Relaxed structures: Si3CGe2

Films of Si3CGe2 with (100) faces were cut to different thicknesses. Each has the bulk's composition, and bare surfaces. Indices refer to the conventional cell of the ordered crystal (Imm2). The in-plane lattice was held at the bulk's, and all atoms relaxed.

Si3CGe2 (Imm2), relaxed in PBE (GPAW):
{"group": "Imm2", "cell": {"a": 3.64, "b": 11.029, "c": 5.208}, "sites": [["C", "2a", 0, 0, 0.7525], ["Ge", "4d", 0, 0.3367, 0.7533], ["Si", "2b", 0, 0.5, 0.0617], ["Si", "4d", 0, 0.142, 0.9645]]}

The (100) surface of Si3CGe2 (Imm2), 3.6 Å film, relaxed in PBE (GPAW):
12
Lattice="5.2083 0 0 0 11.0278 0 0 0 14.8206" pbc="T T F"
Ge 1.513 3.496 5.96
Ge 1.513 7.532 5.96
Si 2.479 5.514 6.961
C 1.55 0 7.184
Si 2.332 1.645 7.359
Si 2.332 9.383 7.359
Si 4.936 3.869 7.462
Si 4.936 7.159 7.462
C 4.155 5.514 7.636
Si 5.082 0 7.858
Ge 4.117 2.018 8.861
Ge 4.117 9.01 8.861

The (100) surface of Si3CGe2 (Imm2), 5.5 Å film, relaxed in PBE (GPAW):
18
Lattice="5.2083 0 0 0 11.0278 0 0 0 16.6404" pbc="T T F"
Ge 1.145 3.706 6.016
Ge 1.145 7.322 6.016
C 1.64 0 6.714
Si 2.223 1.697 6.92
Si 2.223 9.33 6.92
Si 2.566 5.514 6.977
Si 0.627 0 8.327
Ge 4.208 1.857 8.331
Si 0.118 4.055 8.309
C 4 5.514 8.312
Si 0.118 6.973 8.309
Ge 4.208 9.171 8.331
Si 2.568 5.514 9.648
Si 2.227 1.695 9.735
Si 2.227 9.333 9.735
C 1.633 0 9.942
Ge 1.14 3.711 10.609
Ge 1.14 7.317 10.609

The (100) surface of Si3CGe2 (Imm2), 7.3 Å film, relaxed in PBE (GPAW):
24
Lattice="5.2083 0 0 0 11.0278 0 0 0 18.4602" pbc="T T F"
Ge 1.184 3.737 6.131
Ge 1.184 7.291 6.131
C 1.525 0 6.85
Si 2.245 1.653 6.889
Si 2.245 9.375 6.889
Si 2.569 5.514 7.106
Si 0.43 0 8.326
Ge 4.106 1.833 8.277
Si 5.143 3.985 8.287
Si 5.143 7.043 8.287
Ge 4.106 9.195 8.277
C 3.976 5.514 8.405
C 1.372 0 10.055
Si 3.034 5.514 10.134
Si 2.538 1.529 10.173
Ge 1.502 3.681 10.183
Ge 1.502 7.346 10.183
Si 2.538 9.499 10.173
Si 5.173 0 11.354
Si 4.849 3.861 11.571
C 4.129 5.514 11.61
Si 4.849 7.167 11.571
Ge 3.788 1.777 12.329
Ge 3.788 9.251 12.329
